Relaxed structures: RhPtAl2

In RhPtAl2, every Al atom was replaced by Ti, Cu or Ga. Each began in the structure of RhPtAl2, and the atoms and the lattice relaxed within its symmetry.

RhPtCu2 (P4/mmm), spin-polarized, relaxed in PBEsol (VASP):
{"group": "P4/mmm", "cell": {"a": 2.996, "c": 5.743}, "sites": [["Cu", "2g", 0, 0, 0.2448], ["Pt", "1d", 0.5, 0.5, 0.5], ["Rh", "1c", 0.5, 0.5, 0]]}

RhPtCu2 (P4/mmm), held on the lattice of RhPtAl2, spin-polarized, relaxed in PBEsol (VASP):
{"group": "P4/mmm", "cell": {"a": 3.091, "c": 5.751}, "sites": [["Cu", "2g", 0, 0, 0.2455], ["Pt", "1d", 0.5, 0.5, 0.5], ["Rh", "1c", 0.5, 0.5, 0]]}
